Relaxed structures: FeNiGeSi

Films of FeNiGeSi with (100) faces were cut to different thicknesses. Each has the bulk's composition, and bare surfaces. Indices refer to the conventional cell of the ordered crystal (P21). The in-plane lattice was held at the bulk's, and all atoms relaxed.

The (100) surface of FeNiGeSi (P21), 4.5 Å film, relaxed in PBE (GPAW) (doubtful):
8
Lattice="4.6024 0 0 0 4.5714 0 0 0 16.2615" pbc="T T F"
Ge 1.598 1.793 6.605
Ni 0.661 4.097 6.819
Si 3.02 4.107 7.299
Fe 3.926 1.815 7.439
Fe 1.625 2.845 8.822
Si 0.719 0.553 8.963
Ni 2.962 0.563 9.442
Ge 3.899 2.867 9.657

The (100) surface of FeNiGeSi (P21), 9.1 Å film, relaxed in PBE (GPAW) (doubtful):
16
Lattice="4.6024 0 0 0 4.5714 0 0 0 20.8059" pbc="T T F"
Ge 1.584 1.779 6.57
Ni 0.651 4.052 6.765
Si 3.016 4.102 7.33
Fe 3.915 1.735 7.475
Si 0.766 0.5 8.838
Fe 1.641 2.849 8.813
Ge 3.897 2.759 9.642
Ni 2.939 0.505 9.738
Ni 0.637 4.244 11.068
Ge 1.596 1.99 11.164
Fe 3.942 1.899 11.993
Si 3.067 4.249 11.968
Fe 1.614 3.014 13.331
Si 0.715 0.646 13.476
Ni 2.952 0.697 14.041
Ge 3.885 2.97 14.236

The (100) surface of FeNiGeSi (P21), 13.6 Å film, relaxed in PBE (GPAW) (doubtful):
24
Lattice="4.6024 0 0 0 4.5714 0 0 0 25.3504" pbc="T T F"
Ge 1.58 1.781 6.555
Ni 0.648 4.053 6.755
Si 3.014 4.102 7.325
Fe 3.911 1.735 7.47
Si 0.766 0.498 8.826
Fe 1.635 2.847 8.803
Ge 3.888 2.753 9.641
Ni 2.94 0.505 9.742
Ni 0.631 4.226 11.046
Ge 1.596 1.997 11.137
Fe 3.947 1.834 12.029
Si 3.057 4.255 11.987
Fe 1.646 3.004 13.322
Si 0.756 0.583 13.363
Ge 3.897 2.841 14.214
Ni 2.933 0.612 14.305
Ni 0.639 4.333 15.608
Ge 1.587 2.084 15.709
Fe 3.936 1.991 16.547
Si 3.068 4.34 16.524
Fe 1.61 3.103 17.881
Si 0.713 0.735 18.025
Ni 2.949 0.785 18.595
Ge 3.881 3.057 18.795
